Crystal record: Ba4ZnAu (P4/mmm)

Ba4ZnAu was derived from Sr4IrAu (P4/mmm) by replacing Ir by Co, then replacing Co by Zn, then replacing Sr by Ba.

Our DFT code relaxed the cell in r2SCAN, with our DFT code's soft PAW datasets, plane waves to 500 eV, Gaussian smearing of 0.1 eV. A copy was also relaxed with the hybrid HSE06 (our DFT code), PBEsol (our DFT code) and the machine-learned potential MACE-MPA-0.

Computing times, on virtual CPUs of a shared AMD EPYC server
Method | k-points | One run
r2SCAN (our DFT code) | 7×7×5 | 61 s on 1 CPU
PBEsol (our DFT code) | 7×7×5 | 31 s on 1 CPU
r2SCAN+D4+SOC (our DFT code) | 7×7×5 | 40 s on 2 CPUs
HISS (our DFT code) | 6×6×4 | 53 s on 4 CPUs
HSE06 (our DFT code) | 6×6×4 | 46 s on 4 CPUs
MACE-MPA-0 | n/a | under 1 s on 1 CPU
One run is the wall time to compute the 6-atom cell from scratch, at fixed geometry with those k-points, plus any analysis of its bands, orbitals and charges, which differs between methods.

HSE06 tends to make a metal's bands too wide and its moments too large, so a GGA is often nearer to measurement. The density of states is a broadened average over interpolated bands, and can be 20% or more from the value at the Fermi level itself.

{"space_group": "P4/mmm (No. 123)", "abc_angstrom": [5.678, 5.678, 8.02], "angles": [90, 90, 90], "sites": [["Ba", "4i", 0, 0.5, 0.2503], ["Zn", "1a", 0, 0, 0], ["Au", "1d", 0.5, 0.5, 0.5]]}

At 0 K, r2SCAN finds a vibration that is very soft or unstable.

Property | Method and value
Formation energy (eV/atom) | r2SCAN gives −0.274, HSE06 gives −0.205, PBEsol gives −0.213, MACE-MPA-0 gives −0.253
Volume per atom (Å³) | r2SCAN gives 43.10, HSE06 gives 45.07, PBEsol gives 40.65, MACE-MPA-0 gives 44.41
Bulk modulus (GPa) | MACE-MPA-0 gives 22
Density of states within 0.4 eV of E_F (states/eV per atom) | r2SCAN gives 1.25, HSE06 gives 1.17, PBEsol gives 1.30

It has no band gap in r2SCAN. It has none in HISS or HSE06 either. Local-orbital WC in the program SIESTA disagrees on the formation energy, giving −0.019 eV/atom.